Relaxed structures: Sc2Ge2Te5

In Sc2Ge2Te5, one Sc atom in 8 was replaced by Ca or Hf. All runs used one cell of 36 atoms, in which the atoms and the lattice relaxed.

Ca substituting for Sc in Sc2Ge2Te5 (P-3m1), 1 in 8, relaxed in rev-vdW-DF2 (VASP):
{"group": "P3m1", "cell": {"a": 8.362, "c": 17.105}, "sites": [["Ca", "1a", 0, 0, 0.6836], ["Ge", "1b", "1/3", "2/3", 0.1008], ["Ge", "1c", "2/3", "1/3", 0.8982], ["Ge", "3d", 0.1659, 0.3318, 0.8977], ["Ge", "3d", 0.3346, 0.1673, 0.1012], ["Sc", "1a", 0, 0, 0.3165], ["Sc", "3d", 0, 0.5, 0.3164], ["Sc", "3d", 0.0049, 0.5024, 0.6811], ["Te", "1a", 0, 0, 0.0009], ["Te", "1b", "1/3", "2/3", 0.4045], ["Te", "1b", "1/3", "2/3", 0.7955], ["Te", "1c", "2/3", "1/3", 0.2067], ["Te", "1c", "2/3", "1/3", 0.5959], ["Te", "3d", 0.0015, 0.5007, 0.0024], ["Te", "3d", 0.1665, 0.333, 0.2072], ["Te", "3d", 0.1763, 0.3526, 0.5902], ["Te", "3d", 0.3336, 0.1668, 0.4048], ["Te", "3d", 0.3443, 0.1722, 0.7982]]}

Hf substituting for Sc in Sc2Ge2Te5 (P-3m1), 1 in 8, spin-polarized, relaxed in rev-vdW-DF2 (VASP):
{"group": "P3m1", "cell": {"a": 8.301, "c": 17.125}, "sites": [["Ge", "1b", "1/3", "2/3", 0.1029], ["Ge", "1c", "2/3", "1/3", 0.899], ["Ge", "3d", 0.1676, 0.3352, 0.8989], ["Ge", "3d", 0.3317, 0.1658, 0.1025], ["Hf", "1a", 0, 0, 0.6814], ["Sc", "1a", 0, 0, 0.3174], ["Sc", "3d", 0.5004, 0.0008, 0.3171], ["Sc", "3d", 0.502, 0.004, 0.6849], ["Te", "1a", 0, 0, 0.9998], ["Te", "1b", "1/3", "2/3", 0.4057], ["Te", "1b", "1/3", "2/3", 0.7936], ["Te", "1c", "2/3", "1/3", 0.2055], ["Te", "1c", "2/3", "1/3", 0.5934], ["Te", "3d", 0.1656, 0.3313, 0.5933], ["Te", "3d", 0.1666, 0.3332, 0.2055], ["Te", "3d", 0.3281, 0.164, 0.7928], ["Te", "3d", 0.3333, 0.1667, 0.4063], ["Te", "3d", 0.5002, 0.0004, 0.9992]]}
